Relaxed structures: Ru

Superlattices of Ru and Pd were built with (0001) interfaces. Each has n planes of Ru and then n of Pd, and n was varied. Each stands free: its atoms and lattice relaxed, so the two kinds of layer share one in-plane lattice. The two pure crystals are given unstrained, in the same structure.

Ru (P63/mmc), relaxed in r2SCAN (our DFT code):
{"group": "P6_3/mmc", "cell": {"a": 2.705, "c": 4.257}, "sites": [["Ru", "2c", "1/3", "2/3", 0.25]]}

Ru (P63/mmc), relaxed in optB88-vdW (VASP):
{"group": "P6_3/mmc", "cell": {"a": 2.722, "c": 4.281}, "sites": [["Ru", "2c", "1/3", "2/3", 0.25]]}

Ru (P63/mmc), relaxed in N12 (VASP):
{"group": "P6_3/mmc", "cell": {"a": 2.7, "c": 4.246}, "sites": [["Ru", "2c", "1/3", "2/3", 0.25]]}

Ru (P63/mmc), relaxed in HSE06 (our DFT code):
{"group": "P6_3/mmc", "cell": {"a": 2.686, "c": 4.224}, "sites": [["Ru", "2c", "1/3", "2/3", 0.25]]}

PdRu (P-6m2), 1 + 1 superlattice, relaxed in r2SCAN (our DFT code):
{"group": "P-6m2", "cell": {"a": 2.722, "c": 4.411}, "sites": [["Pd", "1a", 0, 0, 0], ["Ru", "1d", "1/3", "2/3", 0.5]]}

PdRu (P-6m2), 1 + 1 superlattice, relaxed in PBEsol (our DFT code):
{"group": "P-6m2", "cell": {"a": 2.707, "c": 4.382}, "sites": [["Pd", "1a", 0, 0, 0], ["Ru", "1d", "1/3", "2/3", 0.5]]}

PdRu (P-6m2), 1 + 1 superlattice, relaxed in optB88-vdW (VASP):
{"group": "P-6m2", "cell": {"a": 2.74, "c": 4.443}, "sites": [["Pd", "1a", 0, 0, 0], ["Ru", "1d", "1/3", "2/3", 0.5]]}

PdRu (P-6m2), 1 + 1 superlattice, relaxed in N12 (VASP):
{"group": "P-6m2", "cell": {"a": 2.713, "c": 4.407}, "sites": [["Pd", "1a", 0, 0, 0], ["Ru", "1d", "1/3", "2/3", 0.5]]}

PdRu (P-6m2), 1 + 1 superlattice, relaxed in HSE06 (our DFT code):
{"group": "P-6m2", "cell": {"a": 2.713, "c": 4.369}, "sites": [["Pd", "1a", 0, 0, 0], ["Ru", "1d", "1/3", "2/3", 0.5]]}

PdRu (P-3m1), 2 + 2 superlattice, relaxed in r2SCAN (our DFT code):
{"group": "P-3m1", "cell": {"a": 2.735, "c": 8.789}, "sites": [["Pd", "2d", "1/3", "2/3", 0.8672], ["Ru", "2d", "1/3", "2/3", 0.3865]]}

PdRu (P-3m1), 2 + 2 superlattice, relaxed in PBEsol (our DFT code):
{"group": "P-3m1", "cell": {"a": 2.719, "c": 8.731}, "sites": [["Pd", "2d", "1/3", "2/3", 0.8676], ["Ru", "2d", "1/3", "2/3", 0.3857]]}

PdRu (P-3m1), 2 + 2 superlattice, relaxed in N12 (VASP):
{"group": "P-3m1", "cell": {"a": 2.73, "c": 8.759}, "sites": [["Pd", "2d", "1/3", "2/3", 0.8674], ["Ru", "2d", "1/3", "2/3", 0.3862]]}

PdRu (P-3m1), 2 + 2 superlattice, relaxed in HSE06 (our DFT code):
{"group": "P-3m1", "cell": {"a": 2.726, "c": 8.725}, "sites": [["Pd", "2d", "1/3", "2/3", 0.8661], ["Ru", "2d", "1/3", "2/3", 0.3872]]}

PdRu (P-6m2), 3 + 3 superlattice, relaxed in r2SCAN (our DFT code):
{"group": "P-6m2", "cell": {"a": 2.726, "c": 13.248}, "sites": [["Pd", "1c", "1/3", "2/3", 0], ["Pd", "2g", 0, 0, 0.1758], ["Ru", "1b", 0, 0, 0.5], ["Ru", "2h", "1/3", "2/3", 0.3444]]}

PdRu (P-6m2), 3 + 3 superlattice, relaxed in PBEsol (our DFT code):
{"group": "P-6m2", "cell": {"a": 2.71, "c": 13.156}, "sites": [["Pd", "1c", "1/3", "2/3", 0], ["Pd", "2g", 0, 0, 0.175], ["Ru", "1b", 0, 0, 0.5], ["Ru", "2h", "1/3", "2/3", 0.3434]]}

PdRu (P-6m2), 3 + 3 superlattice, relaxed in N12 (VASP):
{"group": "P-6m2", "cell": {"a": 2.721, "c": 13.2}, "sites": [["Pd", "1c", "1/3", "2/3", 0], ["Pd", "2g", 0, 0, 0.1754], ["Ru", "1b", 0, 0, 0.5], ["Ru", "2h", "1/3", "2/3", 0.3441]]}

PdRu (P-6m2), 3 + 3 superlattice, relaxed in HSE06 (our DFT code):
{"group": "P-6m2", "cell": {"a": 2.713, "c": 13.216}, "sites": [["Pd", "1c", "1/3", "2/3", 0], ["Pd", "2g", 0, 0, 0.1775], ["Ru", "1b", 0, 0, 0.5], ["Ru", "2h", "1/3", "2/3", 0.346]]}

PdRu (P-3m1), 4 + 4 superlattice, relaxed in r2SCAN (our DFT code):
{"group": "P-3m1", "cell": {"a": 2.724, "c": 17.681}, "sites": [["Pd", "2d", "1/3", "2/3", 0.0657], ["Pd", "2d", "1/3", "2/3", 0.8028], ["Ru", "2d", "1/3", "2/3", 0.3228], ["Ru", "2d", "1/3", "2/3", 0.5601]]}

PdRu (P-3m1), 4 + 4 superlattice, relaxed in PBEsol (our DFT code):
{"group": "P-3m1", "cell": {"a": 2.709, "c": 17.554}, "sites": [["Pd", "2d", "1/3", "2/3", 0.0654], ["Pd", "2d", "1/3", "2/3", 0.8037], ["Ru", "2d", "1/3", "2/3", 0.3218], ["Ru", "2d", "1/3", "2/3", 0.5604]]}

PdRu (P-3m1), 4 + 4 superlattice, relaxed in N12 (VASP):
{"group": "P-3m1", "cell": {"a": 2.719, "c": 17.612}, "sites": [["Pd", "2d", "1/3", "2/3", 0.0655], ["Pd", "2d", "1/3", "2/3", 0.8032], ["Ru", "2d", "1/3", "2/3", 0.3225], ["Ru", "2d", "1/3", "2/3", 0.5602]]}

PdRu (P-3m1), 4 + 4 superlattice, relaxed in HSE06 (our DFT code):
{"group": "P-3m1", "cell": {"a": 2.711, "c": 17.652}, "sites": [["Pd", "2d", "1/3", "2/3", 0.0664], ["Pd", "2d", "1/3", "2/3", 0.8008], ["Ru", "2d", "1/3", "2/3", 0.3247], ["Ru", "2d", "1/3", "2/3", 0.5595]]}

Pd (P63/mmc), relaxed in r2SCAN (our DFT code):
{"group": "P6_3/mmc", "cell": {"a": 2.738, "c": 4.621}, "sites": [["Pd", "2c", "1/3", "2/3", 0.25]]}

Pd (P63/mmc), relaxed in optB88-vdW (VASP):
{"group": "P6_3/mmc", "cell": {"a": 2.762, "c": 4.641}, "sites": [["Pd", "2c", "1/3", "2/3", 0.25]]}

Pd (P63/mmc), relaxed in N12 (VASP):
{"group": "P6_3/mmc", "cell": {"a": 2.738, "c": 4.586}, "sites": [["Pd", "2c", "1/3", "2/3", 0.25]]}

Pd (P63/mmc), relaxed in HSE06 (our DFT code):
{"group": "P6_3/mmc", "cell": {"a": 2.727, "c": 4.657}, "sites": [["Pd", "2c", "1/3", "2/3", 0.25]]}
